Relaxed structures: LaSeBr

The amount of S in LaSeBr was varied, by putting it in place of one Br atom in cells of 24 and 12 atoms. In each cell the atoms and the lattice relaxed.

S substituting for Br in LaSeBr (Pnma), 12.5% S, relaxed in PBE (Quantum ESPRESSO):
24
Lattice="0 -9.0117 0 7.8459 -4.5058 -0.074 -0.0907 4.5058 9.4148" pbc="T T T"
Br 5.052 -10.181 0.596
Br 5.052 -5.589 0.596
La 1.838 -5.641 1.173
La 1.838 -1.117 1.173
Se 7.704 -12.391 1.357
Se 7.629 -7.885 1.493
Se 3.565 -7.885 3.074
Se 3.578 -3.379 3.153
La 5.659 -10.003 3.62
La 5.659 -5.767 3.62
Br 0.97 -5.706 4.071
Br 0.97 -1.053 4.071
S 6.779 -7.885 5.204
Br 6.659 -3.379 5.278
La 1.897 -3.379 5.821
La 2.015 1.126 5.936
Se 4.089 -5.675 6.276
Se 4.089 -1.084 6.276
Se 0.211 -1.094 7.799
Se 0.211 3.346 7.799
La 5.979 -7.885 7.924
La 5.978 -3.379 8.23
Br 2.828 -3.379 8.734
Br 2.815 1.126 8.815

S substituting for Br in LaSeBr (Pnma), 25% S, spin-polarized, relaxed in PBE (Quantum ESPRESSO) (doubtful: the result may have an error that comes from the set-up or the analysis):
12
Lattice="0 -4.4776 0 -7.9737 0 0.4214 0.5169 0 -9.507" pbc="T T T"
Br -2.123 -1.119 -8.406
Se -7.293 -3.358 -8.12
La -5.333 -1.119 -7.999
Se -4.14 -3.358 -5.982
La -2.103 -1.119 -5.281
Br -6.891 -1.119 -5.243
S -0.91 -3.358 -4.01
La -5.949 -3.358 -3.27
Se -3.722 -1.119 -2.801
La -1.814 -3.358 -1.323
Se -7.603 -1.119 -1.271
Br -4.832 -3.358 -0.388
